Relaxed structures: Ti2Co2NiSi4

Films of Ti2Co2NiSi4 with (11-20) faces were cut to different thicknesses. Each has the bulk's composition, and bare surfaces. Indices refer to the conventional cell of the ordered crystal (P-3m1). The in-plane lattice was held at the bulk's, and all atoms relaxed.

The (11-20) surface of Ti2Co2NiSi4 (P-3m1), 3.8 Å film, relaxed in r2SCAN:
18
Lattice="9.8148 0 0 0 6.5979 0 0 0 14.8997" pbc="T T F"
Ti 2.697 3.19 6.445
Ti 7.117 3.408 6.445
Si 4.257 1.049 6.479
Si 5.558 5.549 6.479
Co 6.521 1.091 6.634
Co 3.294 5.507 6.634
Ni 0 3.299 6.688
Si 8.759 1.357 6.823
Si 1.056 5.241 6.823
Si 1.056 1.942 8.076
Si 8.759 4.655 8.076
Ni 0 0 8.212
Co 3.294 2.208 8.266
Co 6.521 4.39 8.266
Si 5.558 2.25 8.421
Si 4.257 4.348 8.421
Ti 7.117 0.109 8.455
Ti 2.697 6.489 8.455

The (11-20) surface of Ti2Co2NiSi4 (P-3m1), 3.8 Å film, relaxed in PBEsol:
18
Lattice="9.7739 0 0 0 6.5809 0 0 0 14.8997" pbc="T T F"
Ti 2.695 3.194 6.439
Ti 7.078 3.387 6.439
Si 4.225 1.053 6.475
Si 5.548 5.528 6.475
Co 6.485 1.085 6.63
Co 3.289 5.496 6.63
Ni 0 3.29 6.672
Si 8.71 1.35 6.842
Si 1.064 5.231 6.842
Si 1.064 1.94 8.058
Si 8.71 4.641 8.058
Ni 0 0 8.228
Co 3.289 2.205 8.269
Co 6.485 4.376 8.269
Si 5.548 2.238 8.425
Si 4.225 4.343 8.425
Ti 7.078 0.096 8.461
Ti 2.695 6.485 8.461

The (11-20) surface of Ti2Co2NiSi4 (P-3m1), 5.7 Å film, relaxed in r2SCAN:
27
Lattice="9.8148 0 0 0 6.5979 0 0 0 16.7995" pbc="T T F"
Si 4.301 1.073 6.505
Ti 2.592 3.213 6.467
Ti 7.223 3.385 6.467
Si 5.513 5.525 6.505
Co 6.545 1.145 6.559
Co 3.269 5.453 6.559
Si 8.861 1.291 6.72
Ni 0 3.299 6.683
Si 0.953 5.307 6.72
Ni 0 0 8.4
Ti 7.257 0.01 8.4
Si 0.958 2.185 8.4
Co 3.333 2.233 8.4
Si 5.664 2.212 8.4
Si 4.151 4.386 8.4
Co 6.482 4.365 8.4
Si 8.857 4.413 8.4
Ti 2.558 6.588 8.4
Si 8.861 1.291 10.08
Ni 0 3.299 10.116
Si 0.953 5.307 10.08
Co 6.545 1.145 10.24
Co 3.269 5.453 10.24
Si 4.301 1.073 10.294
Ti 2.592 3.213 10.332
Ti 7.223 3.385 10.332
Si 5.513 5.525 10.294

The (11-20) surface of Ti2Co2NiSi4 (P-3m1), 5.7 Å film, relaxed in PBEsol:
27
Lattice="9.7739 0 0 0 6.5809 0 0 0 16.7995" pbc="T T F"
Si 4.265 1.071 6.513
Ti 2.582 3.209 6.465
Ti 7.192 3.372 6.465
Si 5.509 5.51 6.513
Co 6.51 1.135 6.56
Co 3.264 5.446 6.56
Si 8.813 1.289 6.735
Ni 0 3.29 6.671
Si 0.961 5.292 6.735
Ni 0 0 8.4
Ti 2.545 0.003 8.4
Si 0.963 2.201 8.4
Co 3.321 2.234 8.4
Si 5.652 2.2 8.4
Co 6.453 4.347 8.4
Si 4.122 4.381 8.4
Si 8.811 4.38 8.4
Ti 7.229 6.578 8.4
Si 8.813 1.289 10.064
Ni 0 3.29 10.129
Si 0.961 5.292 10.064
Co 6.51 1.135 10.24
Co 3.264 5.446 10.24
Si 4.265 1.071 10.286
Ti 2.582 3.209 10.335
Ti 7.192 3.372 10.335
Si 5.509 5.51 10.286

The (11-20) surface of Ti2Co2NiSi4 (P-3m1), 7.6 Å film, relaxed in r2SCAN:
36
Lattice="9.8148 0 0 0 6.5979 0 0 0 18.6992" pbc="T T F"
Si 4.291 1.084 6.498
Co 6.55 1.136 6.528
Ti 2.543 3.204 6.47
Ti 7.272 3.394 6.47
Co 3.264 5.462 6.528
Si 5.523 5.514 6.498
Si 8.894 1.283 6.686
Ni 0 3.299 6.683
Si 0.921 5.315 6.686
Ni 0 0 8.39
Ti 7.267 0.006 8.352
Si 0.904 2.19 8.443
Co 3.327 2.208 8.369
Si 5.641 2.209 8.359
Si 4.174 4.389 8.359
Co 6.488 4.39 8.369
Si 8.911 4.408 8.443
Ti 2.548 6.592 8.352
Si 4.174 1.09 10.34
Co 6.488 1.091 10.33
Si 8.911 1.109 10.256
Ni 0 3.299 10.31
Ti 2.548 3.293 10.347
Ti 7.267 3.305 10.347
Si 0.904 5.489 10.256
Co 3.327 5.507 10.33
Si 5.641 5.508 10.34
Ni 0 0 12.017
Si 0.921 2.016 12.013
Si 8.894 4.581 12.013
Ti 7.272 0.095 12.229
Co 3.264 2.163 12.171
Si 5.523 2.215 12.201
Si 4.291 4.383 12.201
Co 6.55 4.435 12.171
Ti 2.543 6.503 12.229

The (11-20) surface of Ti2Co2NiSi4 (P-3m1), 7.6 Å film, relaxed in PBEsol:
36
Lattice="9.7739 0 0 0 6.5809 0 0 0 18.6992" pbc="T T F"
Si 4.257 1.084 6.507
Co 6.516 1.129 6.529
Ti 2.532 3.204 6.477
Ti 7.242 3.377 6.477
Co 3.258 5.452 6.529
Si 5.517 5.497 6.507
Si 8.846 1.274 6.699
Ni 0 3.29 6.681
Si 0.928 5.307 6.699
Ni 0 0 8.391
Ti 7.235 0.002 8.355
Co 3.313 2.206 8.374
Si 5.631 2.2 8.367
Si 4.143 4.381 8.367
Co 6.461 4.375 8.374
Ti 2.539 6.579 8.355
Si 0.91 2.189 8.451
Si 8.864 4.392 8.451
Si 8.864 1.101 10.249
Si 0.91 5.479 10.249
Si 4.143 1.091 10.332
Co 6.461 1.085 10.326
Ni 0 3.29 10.309
Ti 2.539 3.288 10.344
Ti 7.235 3.293 10.344
Co 3.313 5.496 10.326
Si 5.631 5.49 10.332
Ni 0 0 12.019
Si 0.928 2.017 12
Si 8.846 4.564 12
Ti 7.242 0.086 12.223
Co 3.258 2.161 12.17
Si 5.517 2.207 12.192
Si 4.257 4.374 12.192
Co 6.516 4.42 12.17
Ti 2.532 6.494 12.223
